Relaxed structures: NiSi2

In NiSi2, one Si atom in 16 was replaced by Mn or Ag. All runs used one cell of 24 atoms, in which the atoms and the lattice relaxed.

NiSi2 (Fm-3m), relaxed in GAM (VASP):
{"group": "Fm-3m", "cell": {"a": 5.328}, "sites": [["Ni", "4a", 0, 0, 0], ["Si", "8c", 0.25, 0.25, 0.25]]}

Mn substituting for Si in NiSi2 (Fm-3m), 1 in 16, spin-polarized, relaxed in r2SCAN (our DFT code):
{"group": "F-43m", "cell": {"a": 10.775}, "sites": [["Mn", "4a", 0, 0, 0], ["Ni", "16e", 0.1247, 0.1247, 0.6247], ["Ni", "16e", 0.129, 0.129, 0.129], ["Si", "4b", 0, 0, 0.5], ["Si", "4c", 0.25, 0.25, 0.25], ["Si", "4d", 0.25, 0.25, 0.75], ["Si", "24f", 0, 0, 0.2465], ["Si", "24g", 0.0008, 0.25, 0.25]]}

Mn substituting for Si in NiSi2 (Fm-3m), 1 in 16, spin-polarized, relaxed in PBEsol (our DFT code):
{"group": "F-43m", "cell": {"a": 10.763}, "sites": [["Mn", "4a", 0, 0, 0], ["Ni", "16e", 0.1246, 0.1246, 0.6246], ["Ni", "16e", 0.1287, 0.1287, 0.1287], ["Si", "4b", 0, 0, 0.5], ["Si", "4c", 0.25, 0.25, 0.25], ["Si", "4d", 0.25, 0.25, 0.75], ["Si", "24f", 0, 0, 0.2448], ["Si", "24g", 0.0005, 0.25, 0.25]]}

Mn substituting for Si in NiSi2 (Fm-3m), 1 in 16, spin-polarized, relaxed in GAM (VASP):
{"group": "F-43m", "cell": {"a": 10.675}, "sites": [["Mn", "4a", 0, 0, 0], ["Ni", "16e", 0.1247, 0.1247, 0.6247], ["Ni", "16e", 0.129, 0.129, 0.129], ["Si", "4b", 0, 0, 0.5], ["Si", "4c", 0.25, 0.25, 0.25], ["Si", "4d", 0.25, 0.25, 0.75], ["Si", "24f", 0, 0, 0.2477], ["Si", "24g", 0.0001, 0.25, 0.25]]}

Mn substituting for Si in NiSi2 (Fm-3m), 1 in 16, spin-polarized, relaxed in HSE06 (our DFT code):
{"group": "F-43m", "cell": {"a": 10.77}, "sites": [["Mn", "4a", 0, 0, 0], ["Ni", "16e", 0.1247, 0.1247, 0.6247], ["Ni", "16e", 0.1293, 0.1293, 0.1293], ["Si", "4b", 0, 0, 0.5], ["Si", "4c", 0.25, 0.25, 0.25], ["Si", "4d", 0.25, 0.25, 0.75], ["Si", "24f", 0, 0, 0.2474], ["Si", "24g", 0.001, 0.25, 0.25]]}

Mn substituting for Si in NiSi2 (Fm-3m), 1 in 16, spin-polarized, relaxed in HISS (our DFT code):
{"group": "F-43m", "cell": {"a": 10.709}, "sites": [["Mn", "4a", 0, 0, 0], ["Ni", "16e", 0.1248, 0.1248, 0.6248], ["Ni", "16e", 0.1294, 0.1294, 0.1294], ["Si", "4b", 0, 0, 0.5], ["Si", "4c", 0.25, 0.25, 0.25], ["Si", "4d", 0.25, 0.25, 0.75], ["Si", "24f", 0, 0, 0.2479], ["Si", "24g", 0.0012, 0.25, 0.25]]}

Ag substituting for Si in NiSi2 (Fm-3m), 1 in 16, relaxed in r2SCAN (our DFT code):
{"group": "F-43m", "cell": {"a": 10.807}, "sites": [["Ag", "4a", 0, 0, 0], ["Ni", "16e", 0.125, 0.125, 0.625], ["Ni", "16e", 0.1321, 0.1321, 0.1321], ["Si", "4b", 0, 0, 0.5], ["Si", "4c", 0.25, 0.25, 0.25], ["Si", "4d", 0.25, 0.25, 0.75], ["Si", "24f", 0, 0, 0.2477], ["Si", "24g", 0.0006, 0.25, 0.25]]}

Ag substituting for Si in NiSi2 (Fm-3m), 1 in 16, relaxed in PBEsol (our DFT code):
{"group": "F-43m", "cell": {"a": 10.807}, "sites": [["Ag", "4a", 0, 0, 0], ["Ni", "16e", 0.1249, 0.1249, 0.6249], ["Ni", "16e", 0.1321, 0.1321, 0.1321], ["Si", "4b", 0, 0, 0.5], ["Si", "4c", 0.25, 0.25, 0.25], ["Si", "4d", 0.25, 0.25, 0.75], ["Si", "24f", 0, 0, 0.247], ["Si", "24g", 0.0004, 0.25, 0.25]]}

Ag substituting for Si in NiSi2 (Fm-3m), 1 in 16, relaxed in GAM (VASP):
{"group": "F-43m", "cell": {"a": 10.711}, "sites": [["Ag", "4a", 0, 0, 0], ["Ni", "16e", 0.1249, 0.1249, 0.6249], ["Ni", "16e", 0.1317, 0.1317, 0.1317], ["Si", "4b", 0, 0, 0.5], ["Si", "4c", 0.25, 0.25, 0.25], ["Si", "4d", 0.25, 0.25, 0.75], ["Si", "24f", 0, 0, 0.2493], ["Si", "24g", 0.0002, 0.25, 0.75]]}

Ag substituting for Si in NiSi2 (Fm-3m), 1 in 16, relaxed in HSE06 (our DFT code):
{"group": "F-43m", "cell": {"a": 10.789}, "sites": [["Ag", "4a", 0, 0, 0], ["Ni", "16e", 0.125, 0.125, 0.625], ["Ni", "16e", 0.1323, 0.1323, 0.1323], ["Si", "4b", 0, 0, 0.5], ["Si", "4c", 0.25, 0.25, 0.25], ["Si", "4d", 0.25, 0.25, 0.75], ["Si", "24f", 0, 0, 0.2476], ["Si", "24g", 0.0006, 0.25, 0.25]]}

Ag substituting for Si in NiSi2 (Fm-3m), 1 in 16, relaxed in HISS (our DFT code):
{"group": "F-43m", "cell": {"a": 10.727}, "sites": [["Ag", "4a", 0, 0, 0], ["Ni", "16e", 0.125, 0.125, 0.625], ["Ni", "16e", 0.1323, 0.1323, 0.1323], ["Si", "4b", 0, 0, 0.5], ["Si", "4c", 0.25, 0.25, 0.25], ["Si", "4d", 0.25, 0.25, 0.75], ["Si", "24f", 0, 0, 0.2479], ["Si", "24g", 0.0007, 0.25, 0.25]]}
